Relaxed structures: InGa3Se4

One point defect at a time was put into InGa3Se4: Ga vacancy (site 2 of 3); Se vacancy (site 2 of 4); In vacancy. The perfect cell has 32 atoms. Its lattice was held, and the atoms relaxed.

A neutral Ga vacancy (site 2 of 3) in InGa3Se4 (P3m1), 32-atom cell, relaxed in PBE+D3(BJ) (GPAW):
{"group": "P3m1", "cell": {"a": 7.666, "c": 16.188}, "sites": [["Ga", "1b", "1/3", "2/3", 0.178], ["Ga", "1b", "1/3", "2/3", 0.3305], ["Ga", "3d", 0.0047, 0.5024, 0.6662], ["Ga", "3d", 0.3326, 0.1663, 0.3306], ["Ga", "3d", 0.3327, 0.1663, 0.1781], ["In", "1a", 0, 0, 0.7545], ["In", "3d", 0.0126, 0.5063, 0.8285], ["Se", "1a", 0, 0, 0.1057], ["Se", "1a", 0, 0, 0.4031], ["Se", "1b", "1/3", "2/3", 0.5909], ["Se", "1b", "1/3", "2/3", 0.9231], ["Se", "3d", 0.2898, 0.1449, 0.8843], ["Se", "3d", 0.3035, 0.1517, 0.6203], ["Se", "3d", 0.5002, 0.0004, 0.4023], ["Se", "3d", 0.5003, 0.0005, 0.1064]]}

A neutral Se vacancy (site 2 of 4) in InGa3Se4 (P3m1), 32-atom cell, relaxed in PBE+D3(BJ) (GPAW):
{"group": "P3m1", "cell": {"a": 7.666, "c": 16.188}, "sites": [["Ga", "1a", 0, 0, 0.665], ["Ga", "1b", "1/3", "2/3", 0.1714], ["Ga", "1b", "1/3", "2/3", 0.3229], ["Ga", "3d", 0.3087, 0.1544, 0.1722], ["Ga", "3d", 0.3284, 0.1642, 0.326], ["Ga", "3d", 0.5003, 0.0005, 0.6664], ["In", "1a", 0, 0, 0.8264], ["In", "3d", 0.5003, 0.0006, 0.8282], ["Se", "1a", 0, 0, 0.4018], ["Se", "1b", "1/3", "2/3", 0.5947], ["Se", "1b", "1/3", "2/3", 0.9136], ["Se", "3d", 0.0011, 0.5005, 0.3957], ["Se", "3d", 0.3313, 0.1657, 0.9141], ["Se", "3d", 0.3343, 0.1671, 0.5938], ["Se", "3d", 0.5014, 0.0029, 0.1036]]}

A neutral In vacancy in InGa3Se4 (P3m1), 32-atom cell, spin-polarized, relaxed in PBE+D3(BJ) (GPAW):
{"group": "P3m1", "cell": {"a": 7.666, "c": 16.188}, "sites": [["Ga", "1a", 0, 0, 0.5884], ["Ga", "1b", "1/3", "2/3", 0.176], ["Ga", "1b", "1/3", "2/3", 0.3272], ["Ga", "3d", 0.017, 0.5085, 0.6743], ["Ga", "3d", 0.3309, 0.1654, 0.1776], ["Ga", "3d", 0.3364, 0.1682, 0.3299], ["In", "3d", 0.502, 0.0039, 0.8368], ["Se", "1a", 0, 0, 0.1052], ["Se", "1a", 0, 0, 0.404], ["Se", "1b", "1/3", "2/3", 0.5904], ["Se", "1b", "1/3", "2/3", 0.9202], ["Se", "3d", 0.002, 0.501, 0.4012], ["Se", "3d", 0.292, 0.146, 0.9024], ["Se", "3d", 0.36, 0.18, 0.5921], ["Se", "3d", 0.501, 0.002, 0.1066]]}
